CaWO3 (P21/c)

CaWO3 was modelled from SrTeO3 (P21/c) by replacing Sr by Ca, then replacing Te by W.

Structure relaxed by PBEsol in the program VASP.

Computing times, on virtual CPUs of a shared AMD EPYC server
Method | k-points | One run
PBEsol (VASP) | 6×4×4 | 3.4 min on 8 CPUs
r2SCAN (VASP) | 6×4×4 | 4.1 min on 12 CPUs
SCAN+rVV10 (VASP) | 6×4×4 | 5 min on 12 CPUs
HSE06 (VASP) | 3×3×3 | 57 min on 16 CPUs
One run is the wall time to compute the 20-atom cell from scratch, at fixed geometry with those k-points, plus any analysis of its bands, orbitals and charges, which differs between methods.

The cell's proportions changed by 27% as it relaxed. The density of states is a broadened average over interpolated bands, and can be 20% or more from the value at the Fermi level itself.

The crystal is monoclinic, P21/c (No. 14), with a = 6.300 Å, b = 6.367 Å, c = 7.090 Å, β = 118.6°. Its sites are O 4e (0.913, 0.250, 0.009), 4e (0.284, 0.452, 0.351), 4e (0.564, 0.330, 0.108); Ca 4e (0.130, 0.101, 0.356); W 4e (0.593, 0.352, 0.382).

Property | PBEsol
Formation energy (eV/atom) | −2.243
Volume per atom (Å³) | 12.48
Density of states within 0.4 eV of E_F (states/eV per atom) | 0.29

It has no band gap in PBEsol, and the states at the Fermi level are mainly W d. The machine-learned potential MACE-MPA-0 has no result, as it relaxes the crystal to another structure.